Relaxed structures: In2GaN3

A uniaxial stress strained In2GaN3 along [0001]. Positive strain is tensile. Indices refer to the conventional cell of the ordered crystal (P-3m1). On the cubic axes of the simpler crystal in which Ga and In aren't told apart, [0001] is of the type <111>. The atoms and the rest of the lattice relaxed, so that the only stress is the imposed one.

In2GaN3 (P-3m1), relaxed in r2SCAN (VASP):
{"group": "P-3m1", "cell": {"a": 3.196, "c": 7.856}, "sites": [["Ga", "1a", 0, 0, 0], ["In", "2d", "1/3", "2/3", 0.6742], ["N", "1b", 0, 0, 0.5], ["N", "2d", "1/3", "2/3", 0.1482]]}

In2GaN3 (P-3m1), relaxed in LDA (Quantum ESPRESSO):
{"group": "P-3m1", "cell": {"a": 3.156, "c": 7.762}, "sites": [["Ga", "1a", 0, 0, 0], ["In", "2d", "1/3", "2/3", 0.6741], ["N", "1b", 0, 0, 0.5], ["N", "2d", "1/3", "2/3", 0.1484]]}

In2GaN3 (P-3m1), -1.5% uniaxial strain along [0001], relaxed in r2SCAN (VASP):
{"group": "P-3m1", "cell": {"a": 3.206, "c": 7.738}, "sites": [["Ga", "1a", 0, 0, 0], ["In", "2d", "1/3", "2/3", 0.6743], ["N", "1b", 0, 0, 0.5], ["N", "2d", "1/3", "2/3", 0.1483]]}

In2GaN3 (P-3m1), -1.5% uniaxial strain along [0001], relaxed in PBEsol (VASP):
{"group": "P-3m1", "cell": {"a": 3.199, "c": 7.724}, "sites": [["Ga", "1a", 0, 0, 0], ["In", "2d", "1/3", "2/3", 0.6743], ["N", "1b", 0, 0, 0.5], ["N", "2d", "1/3", "2/3", 0.1479]]}

In2GaN3 (P-3m1), -1.5% uniaxial strain along [0001], relaxed in LDA (Quantum ESPRESSO):
{"group": "P-3m1", "cell": {"a": 3.167, "c": 7.646}, "sites": [["Ga", "1a", 0, 0, 0], ["In", "2d", "1/3", "2/3", 0.6742], ["N", "1b", 0, 0, 0.5], ["N", "2d", "1/3", "2/3", 0.1485]]}

In2GaN3 (P-3m1), -0.75% uniaxial strain along [0001], relaxed in r2SCAN (VASP):
{"group": "P-3m1", "cell": {"a": 3.201, "c": 7.797}, "sites": [["Ga", "1a", 0, 0, 0], ["In", "2d", "1/3", "2/3", 0.6742], ["N", "1b", 0, 0, 0.5], ["N", "2d", "1/3", "2/3", 0.1482]]}

In2GaN3 (P-3m1), -0.75% uniaxial strain along [0001], relaxed in PBEsol (VASP):
{"group": "P-3m1", "cell": {"a": 3.194, "c": 7.783}, "sites": [["Ga", "1a", 0, 0, 0], ["In", "2d", "1/3", "2/3", 0.6742], ["N", "1b", 0, 0, 0.5], ["N", "2d", "1/3", "2/3", 0.1479]]}

In2GaN3 (P-3m1), -0.75% uniaxial strain along [0001], relaxed in LDA (Quantum ESPRESSO):
{"group": "P-3m1", "cell": {"a": 3.162, "c": 7.704}, "sites": [["Ga", "1a", 0, 0, 0], ["In", "2d", "1/3", "2/3", 0.6742], ["N", "1b", 0, 0, 0.5], ["N", "2d", "1/3", "2/3", 0.1484]]}

In2GaN3 (P-3m1), +0.75% uniaxial strain along [0001], relaxed in r2SCAN (VASP):
{"group": "P-3m1", "cell": {"a": 3.191, "c": 7.915}, "sites": [["Ga", "1a", 0, 0, 0], ["In", "2d", "1/3", "2/3", 0.6742], ["N", "1b", 0, 0, 0.5], ["N", "2d", "1/3", "2/3", 0.1482]]}

In2GaN3 (P-3m1), +0.75% uniaxial strain along [0001], relaxed in PBEsol (VASP):
{"group": "P-3m1", "cell": {"a": 3.184, "c": 7.901}, "sites": [["Ga", "1a", 0, 0, 0], ["In", "2d", "1/3", "2/3", 0.6742], ["N", "1b", 0, 0, 0.5], ["N", "2d", "1/3", "2/3", 0.1478]]}

In2GaN3 (P-3m1), +0.75% uniaxial strain along [0001], relaxed in LDA (Quantum ESPRESSO):
{"group": "P-3m1", "cell": {"a": 3.152, "c": 7.821}, "sites": [["Ga", "1a", 0, 0, 0], ["In", "2d", "1/3", "2/3", 0.6741], ["N", "1b", 0, 0, 0.5], ["N", "2d", "1/3", "2/3", 0.1483]]}

In2GaN3 (P-3m1), +1.5% uniaxial strain along [0001], relaxed in r2SCAN (VASP):
{"group": "P-3m1", "cell": {"a": 3.187, "c": 7.974}, "sites": [["Ga", "1a", 0, 0, 0], ["In", "2d", "1/3", "2/3", 0.6742], ["N", "1b", 0, 0, 0.5], ["N", "2d", "1/3", "2/3", 0.1481]]}

In2GaN3 (P-3m1), +1.5% uniaxial strain along [0001], relaxed in PBEsol (VASP):
{"group": "P-3m1", "cell": {"a": 3.18, "c": 7.96}, "sites": [["Ga", "1a", 0, 0, 0], ["In", "2d", "1/3", "2/3", 0.6741], ["N", "1b", 0, 0, 0.5], ["N", "2d", "1/3", "2/3", 0.1478]]}

In2GaN3 (P-3m1), +1.5% uniaxial strain along [0001], relaxed in LDA (Quantum ESPRESSO):
{"group": "P-3m1", "cell": {"a": 3.147, "c": 7.879}, "sites": [["Ga", "1a", 0, 0, 0], ["In", "2d", "1/3", "2/3", 0.6741], ["N", "1b", 0, 0, 0.5], ["N", "2d", "1/3", "2/3", 0.1483]]}

In2GaN3 (P-3m1), +1.5% uniaxial strain along [0001], other dimensions held, relaxed in r2SCAN (VASP):
{"group": "P-3m1", "cell": {"a": 3.196, "c": 7.974}, "sites": [["Ga", "1a", 0, 0, 0], ["In", "2d", "1/3", "2/3", 0.6741], ["N", "1b", 0, 0, 0.5], ["N", "2d", "1/3", "2/3", 0.1482]]}

In2GaN3 (P-3m1), +1.5% uniaxial strain along [0001], other dimensions held, relaxed in PBEsol (VASP):
{"group": "P-3m1", "cell": {"a": 3.189, "c": 7.96}, "sites": [["Ga", "1a", 0, 0, 0], ["In", "2d", "1/3", "2/3", 0.6741], ["N", "1b", 0, 0, 0.5], ["N", "2d", "1/3", "2/3", 0.1479]]}

In2GaN3 (P-3m1), +1.5% uniaxial strain along [0001], other dimensions held, relaxed in LDA (Quantum ESPRESSO):
{"group": "P-3m1", "cell": {"a": 3.157, "c": 7.879}, "sites": [["Ga", "1a", 0, 0, 0], ["In", "2d", "1/3", "2/3", 0.6741], ["N", "1b", 0, 0, 0.5], ["N", "2d", "1/3", "2/3", 0.1484]]}
